Monoclinic Li3SbSeS3 from first principles

Li3SbSeS3 was built from Li3SbS4 (I-42m) by replacing 25% of the S by Se in an ordered pattern.

How was it computed?
We optimised the atoms and lattice with plane-wave HSE06, keeping the symmetry. For comparison we relaxed it with r2SCAN, the machine-learned potential PET-OMat-S+D3(BJ) and PBEsol.

Computing times, on virtual CPUs of a shared AMD EPYC server
Method | k-points | One run
HSE06 | 3×3×3 | 61 s on 1 CPU
PBEsol | 6×6×6 | 62 s on 1 CPU
r2SCAN | 6×6×6 | 1.9 min on 1 CPU
PET-OMat-S+D3(BJ) | n/a | under 1 s on 1 CPU
One run is the wall time to compute the 8-atom cell from scratch, at fixed geometry with those k-points, plus any analysis of its bands, orbitals and charges, which differs between methods. Semilocal runs correct the energies, forces and stresses of HSE06 for a coarse k-mesh, and a single run's time leaves them out.

Spin-orbit coupling is left out of the properties listed below, though the crystal holds Sb. The formation energy's elemental references include the S8 molecule. The HSE06 k-mesh is coarse, which can put its gap about 0.05 eV off.

Where are the atoms?
The crystal is monoclinic (Cm). Its primitive cell in POSCAR format:
Li3SbSeS3
1.0
-2.8771 2.8771 5.5297
2.8567 -2.8567 5.5085
2.8695 2.8491 -5.5191
Li Se S Sb
3 1 3 1
Direct
0.9986 0.0165 0
0.2589 0.7568 0.525
0.7338 0.2317 0.475
0.1275 0.6131 0
0.3927 0.3894 0.5303
0.6213 0.1368 0
0.8624 0.8591 0.4697
0.5048 0.4965 0

Li has 3 S at 2.42 to 2.51 and 1 Se at 2.53 to 2.63 Å; Sb has 3 S at 2.35 and 1 Se at 2.47 Å.

What does the calculation predict?
Property | HSE06 | r2SCAN | PET-OMat-S+D3(BJ) | PBEsol
Band gap (eV) | 3.04 | 2.31 | n/a | 1.86
Formation energy (eV/atom) | −0.931 | −0.981 | −0.906 | −0.821
Volume per atom (Å³) | 22.62 | 22.63 | 21.54 | 22.13
Mean static permittivity | n/a | n/a | n/a | 7.5
Bulk modulus (GPa) | n/a | n/a | 34 | 30
Mean electronic permittivity | n/a | n/a | n/a | 5.10
Shear modulus (GPa) | n/a | n/a | 14 | 11

In HSE06 the gap is nearly direct.

What is known of its stability?
At 0 K, HSE06 finds no imaginary vibration at the zone centre.